Computed properties of HfTaNbC3 (P-3m1)

This crystal was modelled from HfTaNbC3 (P3m1; itself made from TaC by substitution) by rearranging the Nb and Hf atoms into a pattern of space group P-3m1.

We optimised the atoms and lattice with plane-wave PBE in GPAW, keeping the symmetry. For comparison we relaxed it with the machine-learned potential PET-OMat-S.

Computing times, on virtual CPUs of a shared server
Method | k-points | One run
PBE (GPAW) | 11×11×2 | 2 min on 8 CPUs
LAK (VASP) | 11×11×2 | not given
PET-OMat-S | n/a | under 1 s on 1 CPU
One run is the wall time to compute the 12-atom cell from scratch, at fixed geometry with those k-points, plus any analysis of its bands, orbitals and charges, which differs between methods.

The density of states is a broadened average over interpolated bands, and can be 20% or more from the value at the Fermi level itself. The formation energy's elemental references include diamond-cubic C.

The crystal is trigonal (P-3m1). Its primitive cell in POSCAR format:
HfTaNbC3
1.0
1.6006 -2.7722 0
-3.2011 0 0
0 0 -15.7372
C Nb Hf Ta
6 2 2 2
Direct
0 0 0.2412
0 0 0.7523
0.6667 0.3333 0.0774
0.6667 0.3333 0.5777
0.3333 0.6667 0.4158
0.3333 0.6667 0.9161
0.3333 0.6667 0.1599
0.6667 0.3333 0.8337
0.3333 0.6667 0.6656
0.6667 0.3333 0.3279
0 0 0.9968
0 0 0.4968

At 0 K, PET-OMat-S finds no imaginary vibration in a supercell of 48 atoms. In PBE another ordering, of space group P3m1, lies 4 meV/atom lower.

Method | Formation energy (eV/atom) | Volume per atom (Å³) | Bulk modulus (GPa) | Density of states within 0.4 eV of E_F (states/eV per atom)
PBE | −0.779 | 11.64 | n/a | 0.31
PET-OMat-S | −0.753 | 11.68 | 275 | n/a

It has no band gap in PBE, and the states at the Fermi level are mainly Nb d and Ta d.